Relaxed structures from a DFT study of GaAs (F-43m) with N on 6.25% of the As sites (1.4×10²¹ cm⁻³); periodic array of neutral dopants, at the undoped r2SCAN lattice

They can include metastable forms, forms that only their symmetry keeps from distorting, and reference structures, such as a clean host or a free molecule. Many lattices were held, and may come from another functional.

A doped cell (Ga16As15N), relaxed in r2SCAN on the undoped crystal's lattice:
{"group": "I-43m", "cell": {"a": 11.336}, "sites": [["As", "6b", 0, 0, 0.5], ["As", "24g", 0, 0.2444, 0.2444], ["Ga", "8c", 0.1061, 0.1061, 0.8939], ["Ga", "24g", 0.1258, 0.3723, 0.6277], ["N", "2a", 0, 0, 0]]}
